Relaxed structures: CuGaSe2

In CuGaSe2, one Ga atom in 8 was replaced by Fe, As or Te. All runs used one cell of 32 atoms, in which the atoms and the lattice relaxed.

Fe substituting for Ga in CuGaSe2 (I-42d), 1 in 8, spin-polarized, relaxed in r2SCAN:
{"group": "I-4", "cell": {"a": 7.926, "c": 22.173}, "sites": [["Cu", "4e", 0, 0, 0.2513], ["Cu", "4f", 0, 0.5, 0.5008], ["Cu", "8g", 0.2484, 0.2486, 0.6252], ["Fe", "2d", 0, 0.5, 0.75], ["Ga", "2a", 0, 0, 0], ["Ga", "2b", 0, 0, 0.5], ["Ga", "2c", 0, 0.5, 0.25], ["Ga", "8g", 0.2488, 0.7512, 0.6253], ["Se", "8g", 0.0009, 0.2502, 0.6877], ["Se", "8g", 0.0016, 0.7486, 0.9371], ["Se", "8g", 0.002, 0.2479, 0.1877], ["Se", "8g", 0.002, 0.7473, 0.4378]]}

Fe substituting for Ga in CuGaSe2 (I-42d), 1 in 8, spin-polarized, relaxed in PBEsol:
{"group": "I-4", "cell": {"a": 7.848, "c": 22.158}, "sites": [["Cu", "4e", 0, 0, 0.2515], ["Cu", "4f", 0, 0.5, 0.5008], ["Cu", "8g", 0.2473, 0.2488, 0.6255], ["Fe", "2d", 0, 0.5, 0.75], ["Ga", "2a", 0, 0, 0], ["Ga", "2b", 0, 0, 0.5], ["Ga", "2c", 0, 0.5, 0.25], ["Ga", "8g", 0.2468, 0.7515, 0.6259], ["Se", "8g", 0.0038, 0.7461, 0.937], ["Se", "8g", 0.0042, 0.2517, 0.689], ["Se", "8g", 0.0044, 0.2453, 0.1877], ["Se", "8g", 0.0045, 0.745, 0.4377]]}

Fe substituting for Ga in CuGaSe2 (I-42d), 1 in 8, spin-polarized, relaxed in r2SCAN+rVV10:
{"group": "I-4", "cell": {"a": 7.891, "c": 22.075}, "sites": [["Cu", "4e", 0, 0, 0.2513], ["Cu", "4f", 0, 0.5, 0.5008], ["Cu", "8g", 0.2485, 0.2485, 0.6252], ["Fe", "2d", 0, 0.5, 0.75], ["Ga", "2a", 0, 0, 0], ["Ga", "2b", 0, 0, 0.5], ["Ga", "2c", 0, 0.5, 0.25], ["Ga", "8g", 0.2488, 0.2488, 0.3747], ["Se", "8g", 0.0013, 0.25, 0.6877], ["Se", "8g", 0.0019, 0.7483, 0.9371], ["Se", "8g", 0.0023, 0.2475, 0.1877], ["Se", "8g", 0.0023, 0.747, 0.4379]]}

As substituting for Ga in CuGaSe2 (I-42d), 1 in 8, relaxed in r2SCAN:
{"group": "I-4", "cell": {"a": 7.964, "c": 22.348}, "sites": [["As", "2d", 0, 0.5, 0.75], ["Cu", "4e", 0, 0, 0.2494], ["Cu", "4f", 0, 0.5, 0.5031], ["Cu", "8g", 0.2462, 0.2523, 0.1238], ["Ga", "2a", 0, 0, 0], ["Ga", "2b", 0, 0, 0.5], ["Ga", "2c", 0, 0.5, 0.25], ["Ga", "8g", 0.2451, 0.2517, 0.3765], ["Se", "8g", 0.0005, 0.2491, 0.1874], ["Se", "8g", 0.0006, 0.7507, 0.9367], ["Se", "8g", 0.0026, 0.233, 0.6827], ["Se", "8g", 0.003, 0.7445, 0.44]]}

As substituting for Ga in CuGaSe2 (I-42d), 1 in 8, relaxed in PBEsol:
{"group": "I-4", "cell": {"a": 7.911, "c": 22.265}, "sites": [["As", "2d", 0, 0.5, 0.75], ["Cu", "4e", 0, 0, 0.249], ["Cu", "4f", 0, 0.5, 0.5028], ["Cu", "8g", 0.2461, 0.2521, 0.1239], ["Ga", "2a", 0, 0, 0], ["Ga", "2b", 0, 0, 0.5], ["Ga", "2c", 0, 0.5, 0.25], ["Ga", "8g", 0.2456, 0.2512, 0.3763], ["Se", "8g", 0.0026, 0.247, 0.1873], ["Se", "8g", 0.003, 0.7482, 0.9367], ["Se", "8g", 0.0049, 0.2315, 0.6832], ["Se", "8g", 0.005, 0.7427, 0.4397]]}

As substituting for Ga in CuGaSe2 (I-42d), 1 in 8, relaxed in r2SCAN+rVV10:
{"group": "I-4", "cell": {"a": 7.927, "c": 22.249}, "sites": [["As", "2d", 0, 0.5, 0.75], ["Cu", "4e", 0, 0, 0.2491], ["Cu", "4f", 0, 0.5, 0.5033], ["Cu", "8g", 0.246, 0.2523, 0.1238], ["Ga", "2a", 0, 0, 0], ["Ga", "2b", 0, 0, 0.5], ["Ga", "2c", 0, 0.5, 0.25], ["Ga", "8g", 0.245, 0.2516, 0.3765], ["Se", "8g", 0.0008, 0.2489, 0.1874], ["Se", "8g", 0.0009, 0.7505, 0.9366], ["Se", "8g", 0.003, 0.2325, 0.6827], ["Se", "8g", 0.0033, 0.744, 0.44]]}

Te substituting for Ga in CuGaSe2 (I-42d), 1 in 8, relaxed in r2SCAN:
32
Lattice="5.6445 -5.5959 -0.0685 -5.6604 -5.6119 0.0253 0.1027 5.5603 -11.2615" pbc="T T T"
Ga 2.841 2.731 -11.291
Cu 0.136 5.439 -11.213
Se -0.969 1.424 -10.251
Se -1.346 -4.322 -9.925
Se 1.533 -1.555 -9.894
Se -4.118 -1.49 -9.826
Cu 0.08 2.739 -8.564
Cu -0.056 -2.845 -8.536
Ga 2.895 -0.057 -8.505
Te -2.465 0.687 -8.115
Se 4.267 -1.496 -7.104
Se 1.465 1.345 -7.094
Se -1.355 -1.474 -7.012
Se 1.039 -3.973 -6.732
Ga -0.167 -5.658 -5.554
Cu -2.84 -2.831 -5.647
Cu 2.827 -2.791 -5.619
Ga 0.106 -0.065 -5.619
Se 1.379 -7.05 -4.29
Se 4.276 -4.242 -4.344
Se -1.549 -4.225 -4.145
Se 1.477 -1.406 -4.145
Cu 2.849 -5.635 -3.005
Ga -0.012 -8.466 -2.848
Ga -0.011 -2.844 -2.832
Cu -2.859 -5.615 -2.691
Se 1.483 -4.284 -1.563
Se -1.4 -1.351 -1.488
Se -1.426 -7.079 -1.429
Se -4.273 -4.252 -1.328
Cu 0.172 -5.778 -0.206
Ga -2.763 -2.795 -0.092

Te substituting for Ga in CuGaSe2 (I-42d), 1 in 8, relaxed in PBEsol:
32
Lattice="5.6065 -5.5493 -0.0676 -5.6158 -5.5587 0.0269 0.0999 5.513 -11.2123" pbc="T T T"
Ga 2.811 2.729 -11.222
Cu 0.143 5.383 -11.146
Se -0.922 1.41 -10.211
Se -1.314 -4.286 -9.893
Se 1.508 -1.552 -9.849
Se -4.08 -1.438 -9.715
Cu -0.063 -2.814 -8.521
Ga 2.872 -0.052 -8.467
Cu 0.057 2.711 -8.501
Te -2.446 0.726 -8.087
Se 4.232 -1.517 -7.078
Se 1.451 1.36 -7.062
Se -1.356 -1.479 -7.009
Se 1.009 -3.902 -6.708
Cu -2.817 -2.793 -5.628
Cu 2.811 -2.785 -5.612
Ga 0.101 -0.079 -5.607
Ga -0.164 -5.616 -5.528
Se 1.404 -6.987 -4.265
Se 4.222 -4.216 -4.334
Se -1.561 -4.182 -4.135
Se 1.497 -1.403 -4.137
Cu 2.838 -5.585 -2.975
Ga -0.011 -8.396 -2.835
Ga -0.007 -2.821 -2.824
Cu -2.84 -5.558 -2.684
Se 1.479 -4.261 -1.543
Se -1.374 -1.315 -1.471
Se -1.416 -6.988 -1.423
Se -4.247 -4.244 -1.314
Cu 0.19 -5.746 -0.205
Ga -2.736 -2.779 -0.092

Te substituting for Ga in CuGaSe2 (I-42d), 1 in 8, relaxed in r2SCAN+rVV10:
32
Lattice="5.6116 -5.5564 -0.0831 -5.6335 -5.5784 0.0289 0.1238 5.5127 -11.2088" pbc="T T T"
Ga 2.844 2.706 -11.239
Cu 0.162 5.381 -11.144
Se -0.913 1.378 -10.218
Se -1.319 -4.313 -9.887
Se 1.556 -1.58 -9.848
Se -4.064 -1.49 -9.747
Cu -0.059 -2.828 -8.502
Ga 2.894 -0.064 -8.473
Cu 0.08 2.705 -8.519
Te -2.462 0.732 -8.107
Se 4.259 -1.496 -7.078
Se 1.474 1.333 -7.065
Se -1.362 -1.442 -7.017
Se 1.018 -3.94 -6.691
Cu -2.817 -2.792 -5.638
Cu 2.816 -2.773 -5.606
Ga 0.111 -0.073 -5.608
Ga -0.174 -5.625 -5.521
Se 1.376 -7.009 -4.276
Se 4.257 -4.22 -4.346
Se -1.557 -4.192 -4.127
Se 1.476 -1.401 -4.132
Cu 2.842 -5.6 -3.008
Ga -0.013 -8.422 -2.843
Ga -0.01 -2.831 -2.825
Cu -2.851 -5.578 -2.675
Se 1.485 -4.263 -1.564
Se -1.38 -1.341 -1.477
Se -1.421 -7.037 -1.43
Se -4.253 -4.238 -1.304
Cu 0.199 -5.774 -0.222
Ga -2.73 -2.792 -0.091
